Relaxed structures: Ga2SeS

A uniaxial stress strained Ga2SeS along [1-100]. Positive strain is tensile. The atoms and the rest of the lattice relaxed, so that the only stress is the imposed one.

Ga2SeS (P-6m2), relaxed in PBE+D3(BJ) (GPAW):
{"group": "P-6m2", "cell": {"a": 3.692, "c": 15.706}, "sites": [["Ga", "2g", 0, 0, 0.4221], ["Ga", "2i", "2/3", "1/3", 0.0782], ["S", "2g", 0, 0, 0.1456], ["Se", "2i", "2/3", "1/3", 0.3441]]}

Ga2SeS (P-6m2), -2% uniaxial strain along [1-100], relaxed in PBE+D3(BJ) (GPAW):
{"group": "Amm2", "cell": {"a": 15.77, "b": 3.712, "c": 6.268}, "sites": [["Ga", "4c", 0.0779, 0, 0.0002], ["Ga", "4c", 0.4224, 0, 0.3333], ["S", "4c", 0.1458, 0, 0.3362], ["Se", "4c", 0.3439, 0, 0.9969]]}

Ga2SeS (P-6m2), -1% uniaxial strain along [1-100], relaxed in PBE+D3(BJ) (GPAW):
{"group": "Amm2", "cell": {"a": 15.739, "b": 3.702, "c": 6.332}, "sites": [["Ga", "4c", 0.0781, 0, 0.0001], ["Ga", "4c", 0.4223, 0, 0.3333], ["S", "4c", 0.1457, 0, 0.3347], ["Se", "4c", 0.344, 0, 0.9985]]}

Ga2SeS (P-6m2), +1% uniaxial strain along [1-100], relaxed in PBE+D3(BJ) (GPAW):
{"group": "Amm2", "cell": {"a": 15.671, "b": 3.684, "c": 6.46}, "sites": [["Ga", "4c", 0.0784, 0, 0.0002], ["Ga", "4c", 0.4219, 0, 0.6666], ["S", "4c", 0.1454, 0, 0.668], ["Se", "4c", 0.3442, 0, 0.9985]]}

Ga2SeS (P-6m2), +2% uniaxial strain along [1-100], relaxed in PBE+D3(BJ) (GPAW):
{"group": "Amm2", "cell": {"a": 15.635, "b": 3.676, "c": 6.524}, "sites": [["Ga", "4c", 0.0786, 0, 0.0004], ["Ga", "4c", 0.4217, 0, 0.6665], ["S", "4c", 0.1453, 0, 0.6693], ["Se", "4c", 0.3442, 0, 0.9971]]}

Ga2SeS (P-6m2), +2% uniaxial strain along [1-100], other dimensions held, relaxed in PBE+D3(BJ) (GPAW):
{"group": "Amm2", "cell": {"a": 15.706, "b": 3.693, "c": 6.524}, "sites": [["Ga", "4c", 0.0783, 0, 0.0003], ["Ga", "4c", 0.422, 0, 0.6666], ["S", "4c", 0.1445, 0, 0.6687], ["Se", "4c", 0.345, 0, 0.9977]]}
